Relaxed structures: Ta3Mo2

In Ta3Mo2, every Mo atom was replaced by V or Cr. Each began in the structure of Ta3Mo2, and the atoms and the lattice relaxed within its symmetry.

Ta3Mo2 (I4/mmm), relaxed in LDA (VASP):
{"group": "I4/mmm", "cell": {"a": 3.19, "c": 15.995}, "sites": [["Mo", "4e", 0, 0, 0.4001], ["Ta", "2a", 0, 0, 0], ["Ta", "4e", 0, 0, 0.196]]}

Ta3Mo2 (I4/mmm), relaxed in HSEsol (our DFT code):
{"group": "I4/mmm", "cell": {"a": 3.205, "c": 16.049}, "sites": [["Mo", "4e", 0, 0, 0.4], ["Ta", "2a", 0, 0, 0], ["Ta", "4e", 0, 0, 0.1948]]}

Ta3V2 (I4/mmm), relaxed in PBEsol (our DFT code):
{"group": "I4/mmm", "cell": {"a": 3.156, "c": 15.879}, "sites": [["Ta", "2a", 0, 0, 0], ["Ta", "4e", 0, 0, 0.1945], ["V", "4e", 0, 0, 0.4014]]}

Ta3V2 (I4/mmm), relaxed in LDA (VASP):
{"group": "I4/mmm", "cell": {"a": 3.129, "c": 15.759}, "sites": [["Ta", "2a", 0, 0, 0], ["Ta", "4e", 0, 0, 0.1943], ["V", "4e", 0, 0, 0.4013]]}

Ta3V2 (I4/mmm), relaxed in HSE06 (our DFT code):
{"group": "I4/mmm", "cell": {"a": 3.175, "c": 16.044}, "sites": [["Ta", "2a", 0, 0, 0], ["Ta", "4e", 0, 0, 0.193], ["V", "4e", 0, 0, 0.4014]]}

Ta3V2 (I4/mmm), relaxed in HSEsol (our DFT code):
{"group": "I4/mmm", "cell": {"a": 3.15, "c": 15.905}, "sites": [["Ta", "2a", 0, 0, 0], ["Ta", "4e", 0, 0, 0.193], ["V", "4e", 0, 0, 0.4012]]}

Ta3Cr2 (I4/mmm), relaxed in LDA (VASP):
{"group": "I4/mmm", "cell": {"a": 3.068, "c": 15.593}, "sites": [["Cr", "4e", 0, 0, 0.4017], ["Ta", "2a", 0, 0, 0], ["Ta", "4e", 0, 0, 0.1919]]}

Ta3Cr2 (I4/mmm), relaxed in HSE06 (our DFT code):
{"group": "I4/mmm", "cell": {"a": 3.106, "c": 15.874}, "sites": [["Cr", "4e", 0, 0, 0.4011], ["Ta", "2a", 0, 0, 0], ["Ta", "4e", 0, 0, 0.1889]]}

Ta3Cr2 (I4/mmm), relaxed in HSEsol (our DFT code):
{"group": "I4/mmm", "cell": {"a": 3.081, "c": 15.749}, "sites": [["Cr", "4e", 0, 0, 0.4012], ["Ta", "2a", 0, 0, 0], ["Ta", "4e", 0, 0, 0.1892]]}

Ta3Cr2 (I4/mmm), held on the lattice of Ta3Mo2, relaxed in r2SCAN (our DFT code):
{"group": "I4/mmm", "cell": {"a": 3.231, "c": 16.187}, "sites": [["Cr", "4e", 0, 0, 0.4011], ["Ta", "2a", 0, 0, 0], ["Ta", "4e", 0, 0, 0.1907]]}

Ta3Cr2 (I4/mmm), held on the lattice of Ta3Mo2, relaxed in PBEsol (our DFT code):
{"group": "I4/mmm", "cell": {"a": 3.208, "c": 16.088}, "sites": [["Cr", "4e", 0, 0, 0.4014], ["Ta", "2a", 0, 0, 0], ["Ta", "4e", 0, 0, 0.1916]]}

Ta3Cr2 (I4/mmm), held on the lattice of Ta3Mo2, relaxed in LDA (VASP):
{"group": "I4/mmm", "cell": {"a": 3.19, "c": 15.995}, "sites": [["Cr", "4e", 0, 0, 0.4014], ["Ta", "2a", 0, 0, 0], ["Ta", "4e", 0, 0, 0.1915]]}

Ta3Cr2 (I4/mmm), held on the lattice of Ta3Mo2, relaxed in HSE06 (our DFT code):
{"group": "I4/mmm", "cell": {"a": 3.228, "c": 16.159}, "sites": [["Cr", "4e", 0, 0, 0.4005], ["Ta", "2a", 0, 0, 0], ["Ta", "4e", 0, 0, 0.1879]]}

Ta3Cr2 (I4/mmm), held on the lattice of Ta3Mo2, relaxed in HSEsol (our DFT code):
{"group": "I4/mmm", "cell": {"a": 3.205, "c": 16.049}, "sites": [["Cr", "4e", 0, 0, 0.4006], ["Ta", "2a", 0, 0, 0], ["Ta", "4e", 0, 0, 0.1881]]}
